CoNi2Cu (I4/mmm)

The starting structure is a calculated one from the Alexandria database (agm003175890).

How was it computed?
The geometry is from PBEsol (VASP, 500 eV cutoff) under symmetry constraints. Values from the machine-learned potential SevenNet-l3i5 and r2SCAN (VASP) follow a separate relaxation.

Computing times, on virtual CPUs of a shared Intel Xeon server
Method | k-points | One run
PBEsol (VASP) | 15×15×15 | not given
r2SCAN (VASP) | 15×15×15 | not given
mTASK (VASP) | 15×15×15 | not given
SevenNet-l3i5 | n/a | under 1 s on 1 CPU
PBEsol+DMFT (w2dynamics) | 10×10×10 | 8.9 min on 8 CPUs
One run is the wall time to compute the 4-atom cell from scratch, at fixed geometry with those k-points, plus any analysis of its bands, orbitals and charges, which differs between methods. DMFT's k-points and times are for primitive cells, which can have fewer atoms, and one run covers its bands and all the iterations of its loop.

The Fermi velocity is from interpolated bands, which at times puts it 10 to 20% too low. The density of states is a broadened average over interpolated bands, and can be 20% or more from the value at the Fermi level itself. Bulk CoNi2Cu was computed with parallel spins. At its relaxed geometry under PBEsol, the lower of two antiparallel starts ends about 55 meV per magnetic atom higher, and no other order was tried.

Where are the atoms?
{"space_group": "I4/mmm (No. 139)", "abc_angstrom": [3.49, 3.49, 6.959], "angles": [90, 90, 90], "sites": [["Co", "2a", 0, 0, 0], ["Ni", "4d", 0, 0.5, 0.25], ["Cu", "2b", 0, 0, 0.5]]}

What does the calculation predict?
Property | Method and value
Formation energy (eV/atom) | PBEsol gives 0.060, SevenNet-l3i5 gives 0.063, r2SCAN gives 0.061
Spin moment per atom (μB) | PBEsol gives 0.69, r2SCAN gives 0.82
Volume per atom (Å³) | PBEsol gives 10.59, SevenNet-l3i5 gives 10.97, r2SCAN gives 10.85
Bulk modulus (GPa) | SevenNet-l3i5 gives 228
Density of states at E_F (states/eV per atom) | PBEsol gives 1.13, r2SCAN gives 0.99
Mean Fermi velocity (10⁵ m/s) | PBEsol gives 2.5, r2SCAN gives 2.6

It has no band gap in PBEsol, and the states at the Fermi level are mainly Co d and Ni d. The force field EAM disagrees on the bulk modulus, giving 168 GPa. Dynamical mean-field theory (PBEsol+DMFT in w2dynamics; U = 7.3 eV and J = 0.88 eV on Co d; U = 8.5 eV and J = 0.93 eV on Ni d) describes the paramagnet at 600 K. Such results depend on U and J. The paramagnet is a metal whose quasiparticles are damped, so its mass enhancement is rough. It has a mass enhancement of 3.2 and unscreened d moments of up to 1.3 μB.

What is known of its stability?
At 0 K, SevenNet-l3i5 finds no imaginary vibration in a supercell of 32 atoms. In PBEsol it is unstable against its elements.